Relaxed structures: Ti4AlN3

The amount of Ni in Ti4AlN3 was varied, by putting it in place of one Ti atom (6-fold site) in cells of 48 and 16 atoms. In each cell the atoms and the lattice relaxed.

Ni substituting for Ti (6-fold site) in Ti4AlN3 (P63/mmc), 4.17% Ni, relaxed in r2SCAN (our DFT code) (doubtful: the result may have an error that comes from the set-up or the analysis):
48
Lattice="4.4847 2.5893 0.0099 4.482 -2.5845 0.0049 -0.0384 -0.0222 -23.3522" pbc="T T T"
Ti 1.476 -0.877 -22.163
Ti 2.97 1.714 -22.158
Ni 4.837 -0.659 -21.876
N 7.383 0.811 -20.888
N 1.545 0.801 -20.834
N 4.458 0.934 -20.829
Ti 4.466 -2.538 -19.804
Ti 3.024 -0.04 -19.804
Ti 5.946 -0.019 -19.721
Al 1.48 -0.853 -17.539
Al 4.467 -0.873 -17.509
Al 2.993 1.705 -17.534
Ti -0.014 -0.011 -15.286
Ti 2.975 -0.01 -15.281
Ti 5.965 -0.008 -15.287
N 2.972 -1.736 -14.14
N 1.478 0.853 -14.141
N 4.469 0.85 -14.136
Ti 4.467 -0.873 -12.939
Ti 2.971 1.714 -12.938
Ti 5.961 1.712 -12.933
N 2.968 -0.014 -11.684
N 5.957 -0.012 -11.678
N 4.464 2.574 -11.679
Ti 1.47 0.845 -10.427
Ti 4.459 0.846 -10.422
Ti 7.447 0.848 -10.415
N 4.457 -0.878 -9.224
N 2.963 1.707 -9.226
N 5.952 1.709 -9.221
Ti 2.96 -0.018 -8.079
Ti 5.951 -0.016 -8.075
Ti 4.456 2.569 -8.074
Al 1.464 0.842 -5.845
Al 4.453 0.843 -5.84
Al 7.439 0.843 -5.834
Ti 2.949 -0.019 -3.616
Ti 5.947 -0.018 -3.604
Ti 4.45 2.56 -3.611
N 4.443 -0.887 -2.493
N 2.957 1.704 -2.464
N 5.947 1.705 -2.46
Ti 2.991 -1.725 -1.236
Ti 5.917 -1.73 -1.241
Ti 4.45 0.811 -1.241
N 2.911 0.011 -0.063
N 4.457 2.511 -0.058
N 5.983 0.003 -0.04

Ni substituting for Ti (6-fold site) in Ti4AlN3 (P63/mmc), 4.17% Ni, relaxed in PBEsol (our DFT code) (doubtful: the result may have an error that comes from the set-up or the analysis):
48
Lattice="4.4609 2.5755 0.0099 4.4568 -2.5683 0.005 -0.0386 -0.0223 -23.2057" pbc="T T T"
Ti 1.463 -0.87 -22.03
Ti 2.954 1.699 -22.025
Ni 4.792 -0.664 -21.74
N 7.349 0.812 -20.762
N 1.534 0.803 -20.701
N 4.438 0.924 -20.696
Ti 4.44 -2.522 -19.69
Ti 3.007 -0.04 -19.69
Ti 5.917 -0.015 -19.606
Al 4.443 -0.866 -17.401
Al 1.474 -0.849 -17.429
Al 2.978 1.698 -17.424
Ti -0.014 -0.011 -15.181
Ti 2.959 -0.01 -15.176
Ti 5.933 -0.006 -15.18
N 2.956 -1.725 -14.056
N 1.47 0.848 -14.057
N 4.445 0.846 -14.052
Ti 4.441 -0.867 -12.855
Ti 2.955 1.704 -12.855
Ti 5.929 1.704 -12.85
N 2.952 -0.013 -11.61
N 5.924 -0.011 -11.605
N 4.44 2.56 -11.605
Ti 1.462 0.841 -10.363
Ti 4.435 0.843 -10.358
Ti 7.407 0.845 -10.351
N 4.432 -0.872 -9.16
N 2.948 1.698 -9.162
N 5.92 1.701 -9.157
Ti 2.944 -0.017 -8.037
Ti 5.918 -0.014 -8.032
Ti 4.433 2.555 -8.032
Al 1.456 0.837 -5.808
Al 4.428 0.839 -5.803
Al 7.398 0.84 -5.797
Ti 2.933 -0.018 -3.582
Ti 5.915 -0.016 -3.571
Ti 4.427 2.546 -3.577
N 4.418 -0.881 -2.483
N 2.942 1.695 -2.453
N 5.914 1.698 -2.448
Ti 2.973 -1.715 -1.228
Ti 5.884 -1.717 -1.232
Ti 4.426 0.808 -1.232
N 2.903 0.008 -0.059
N 4.434 2.507 -0.054
N 5.946 0.002 -0.033

Ni substituting for Ti (6-fold site) in Ti4AlN3 (P63/mmc), 4.17% Ni, relaxed in vdW-DF2 (VASP) (doubtful: the result may have an error that comes from the set-up or the analysis):
48
Lattice="4.5901 2.6501 0.0103 4.587 -2.6448 0.0051 -0.0403 -0.0233 -23.7002" pbc="T T T"
Ti 1.516 -0.896 -22.495
Ti 3.044 1.757 -22.49
Ni 4.963 -0.667 -22.184
N 7.546 0.825 -21.159
N 1.59 0.813 -21.109
N 4.562 0.967 -21.104
Ti 4.57 -2.594 -20.074
Ti 3.098 -0.044 -20.074
Ti 6.085 -0.019 -19.977
Al 1.512 -0.871 -17.796
Al 4.569 -0.894 -17.762
Al 3.064 1.741 -17.791
Ti -0.016 -0.013 -15.536
Ti 3.043 -0.011 -15.531
Ti 6.104 -0.008 -15.539
N 3.041 -1.777 -14.368
N 1.511 0.872 -14.369
N 4.573 0.869 -14.364
Ti 4.57 -0.894 -13.138
Ti 3.039 1.753 -13.136
Ti 6.099 1.752 -13.131
N 3.036 -0.015 -11.856
N 6.095 -0.013 -11.851
N 4.567 2.633 -11.851
Ti 1.503 0.865 -10.574
Ti 4.562 0.866 -10.569
Ti 7.621 0.868 -10.562
N 4.56 -0.899 -9.341
N 3.032 1.746 -9.343
N 6.091 1.749 -9.338
Ti 3.029 -0.019 -8.174
Ti 6.089 -0.017 -8.17
Ti 4.56 2.629 -8.169
Al 1.497 0.861 -5.935
Al 4.557 0.862 -5.93
Al 7.612 0.862 -5.924
Ti 3.016 -0.02 -3.7
Ti 6.085 -0.019 -3.687
Ti 4.553 2.618 -3.695
N 4.546 -0.908 -2.56
N 3.026 1.743 -2.53
N 6.085 1.745 -2.525
Ti 3.065 -1.763 -1.265
Ti 6.051 -1.77 -1.27
Ti 4.552 0.826 -1.27
N 2.971 0.017 -0.073
N 6.133 0.008 -0.055
N 4.562 2.561 -0.067

Ni substituting for Ti (6-fold site) in Ti4AlN3 (P63/mmc), 4.17% Ni, relaxed in r2SCAN+rVV10 (our DFT code) (doubtful: the result may have an error that comes from the set-up or the analysis):
48
Lattice="4.4762 2.5844 0.0093 4.4737 -2.58 0.0047 -0.0363 -0.021 -23.3079" pbc="T T T"
Ti 1.475 -0.875 -22.118
Ti 2.966 1.711 -22.114
Ni 4.822 -0.661 -21.841
N 7.371 0.81 -20.852
N 1.542 0.8 -20.796
N 4.45 0.931 -20.792
Ti 4.459 -2.534 -19.764
Ti 3.019 -0.04 -19.764
Ti 5.935 -0.019 -19.684
Al 1.478 -0.852 -17.506
Al 4.459 -0.871 -17.477
Al 2.988 1.703 -17.501
Ti -0.014 -0.011 -15.259
Ti 2.97 -0.01 -15.254
Ti 5.955 -0.007 -15.26
N 2.968 -1.732 -14.113
N 4.462 0.849 -14.11
N 1.476 0.852 -14.114
Ti 4.46 -0.87 -12.914
Ti 2.966 1.711 -12.913
Ti 5.951 1.709 -12.909
N 2.963 -0.014 -11.662
N 5.947 -0.012 -11.657
N 4.456 2.569 -11.657
Ti 1.468 0.845 -10.408
Ti 4.452 0.845 -10.404
Ti 7.434 0.847 -10.397
N 4.45 -0.876 -9.206
N 2.959 1.704 -9.208
N 5.942 1.707 -9.203
Ti 2.956 -0.017 -8.062
Ti 5.941 -0.016 -8.058
Ti 4.449 2.565 -8.058
Al 1.463 0.841 -5.834
Al 4.446 0.842 -5.83
Al 7.426 0.842 -5.824
Ti 2.945 -0.018 -3.61
Ti 5.937 -0.018 -3.6
Ti 4.443 2.556 -3.606
N 4.436 -0.884 -2.488
N 2.953 1.702 -2.459
N 5.937 1.703 -2.454
Ti 2.986 -1.722 -1.233
Ti 5.907 -1.726 -1.238
Ti 4.443 0.81 -1.238
N 2.908 0.01 -0.062
N 4.449 2.509 -0.057
N 5.972 0.002 -0.041

Ni substituting for Ti (6-fold site) in Ti4AlN3 (P63/mmc), 12.5% Ni, relaxed in r2SCAN (our DFT code) (doubtful: the result may have an error that comes from the set-up or the analysis):
16
Lattice="2.9524 0 0 -1.4762 2.6203 0.0821 0 0.7268 23.3902" pbc="T T T"
Ni -0.012 1.914 1.32
N 1.465 1.614 2.655
Ti -0.012 0.691 3.572
Al -0.012 2.357 5.916
Ti -0.012 0.552 8.112
N 1.465 1.394 9.277
Ti -0.012 2.24 10.511
N -0.012 0.452 11.71
Ti 1.465 1.284 12.992
N -0.012 2.129 14.225
Ti 1.465 2.97 15.394
Al 1.465 1.17 17.581
Ti 1.465 2.832 19.859
N -0.012 1.906 20.967
Ti 1.465 1.009 22.226
N 1.465 2.69 23.368

Ni substituting for Ti (6-fold site) in Ti4AlN3 (P63/mmc), 12.5% Ni, relaxed in PBEsol (our DFT code) (doubtful: the result may have an error that comes from the set-up or the analysis):
16
Lattice="2.954 0 0 -1.477 2.5964 0.0491 0 0.4351 23.0901" pbc="T T T"
Ni -0.012 2.071 1.411
N 1.465 1.279 2.523
Ti -0.012 0.406 3.442
Al -0.012 2.082 5.769
Ti -0.012 0.315 7.974
N 1.465 1.164 9.113
Ti -0.012 2.013 10.334
N -0.012 0.259 11.541
Ti 1.465 1.102 12.802
N -0.012 1.95 14.024
Ti 1.465 2.798 15.157
Al 1.465 1.032 17.366
Ti 1.465 2.717 19.622
N -0.012 1.808 20.715
Ti 1.465 0.914 21.991
N 1.465 2.62 23.08

Ni substituting for Ti (6-fold site) in Ti4AlN3 (P63/mmc), 12.5% Ni, relaxed in vdW-DF2 (VASP) (doubtful: the result may have an error that comes from the set-up or the analysis):
16
Lattice="3.028 0 0 -1.514 2.6833 0.0907 0 0.8069 23.8291" pbc="T T T"
Ni -0.012 1.954 1.338
N 1.502 1.703 2.811
Ti -0.012 0.759 3.693
Al -0.012 2.471 6.074
Ti -0.012 0.614 8.267
N 1.502 1.475 9.456
Ti -0.012 2.335 10.723
N -0.012 0.501 11.939
Ti 1.502 1.349 13.25
N -0.012 2.209 14.513
Ti 1.502 3.069 15.706
Al 1.502 1.219 17.892
Ti 1.502 2.919 20.183
N -0.012 1.978 21.292
Ti 1.502 1.051 22.613
N 1.502 2.784 23.736

Ni substituting for Ti (6-fold site) in Ti4AlN3 (P63/mmc), 12.5% Ni, relaxed in r2SCAN+rVV10 (our DFT code) (doubtful: the result may have an error that comes from the set-up or the analysis):
16
Lattice="2.9473 0 0 -1.4736 2.6146 0.0808 0 0.7152 23.3372" pbc="T T T"
Ni -0.012 1.913 1.321
N 1.462 1.598 2.643
Ti -0.012 0.678 3.563
Al -0.012 2.34 5.898
Ti -0.012 0.541 8.089
N 1.462 1.383 9.254
Ti -0.012 2.227 10.484
N -0.012 0.445 11.682
Ti 1.462 1.277 12.961
N -0.012 2.12 14.192
Ti 1.462 2.96 15.36
Al 1.462 1.165 17.542
Ti 1.462 2.825 19.814
N -0.012 1.9 20.923
Ti 1.462 1.004 22.178
N 1.462 2.683 23.32
